Relaxed structures: Co3NiSi4

In Co3NiSi4, one Co atom in 12 (site 3 of 3) was replaced by Fe or Zn. All runs used one cell of 32 atoms, in which the atoms and the lattice relaxed.

Co3NiSi4 (P4/mmm), spin-polarized, relaxed in PBEsol (GPAW):
{"group": "P4/mmm", "cell": {"a": 3.906, "c": 5.575}, "sites": [["Co", "1a", 0, 0, 0], ["Co", "1b", 0, 0, 0.5], ["Co", "1c", 0.5, 0.5, 0], ["Ni", "1d", 0.5, 0.5, 0.5], ["Si", "4i", 0, 0.5, 0.2491]]}

Fe substituting for Co (site 3 of 3) in Co3NiSi4 (P4/mmm), 1 in 12, spin-polarized, relaxed in PBEsol (GPAW):
{"group": "I4/mmm", "cell": {"a": 7.8, "c": 11.193}, "sites": [["Co", "2b", 0, 0, 0.5], ["Co", "4c", 0, 0.5, 0], ["Co", "4d", 0, 0.5, 0.25], ["Co", "4e", 0, 0, 0.249], ["Co", "8f", 0.25, 0.25, 0.25], ["Fe", "2a", 0, 0, 0], ["Ni", "8h", 0.2489, 0.2489, 0], ["Si", "16n", 0, 0.2498, 0.3747], ["Si", "16n", 0, 0.2504, 0.1257]]}

Zn substituting for Co (site 3 of 3) in Co3NiSi4 (P4/mmm), 1 in 12, spin-polarized, relaxed in PBEsol (GPAW):
{"group": "I4/mmm", "cell": {"a": 7.892, "c": 11.117}, "sites": [["Co", "2a", 0, 0, 0], ["Co", "4c", 0, 0.5, 0], ["Co", "4d", 0, 0.5, 0.25], ["Co", "4e", 0, 0, 0.2596], ["Co", "8f", 0.25, 0.25, 0.25], ["Ni", "8h", 0.2475, 0.2475, 0.5], ["Si", "16n", 0, 0.2467, 0.1255], ["Si", "16n", 0, 0.2606, 0.3699], ["Zn", "2b", 0, 0, 0.5]]}
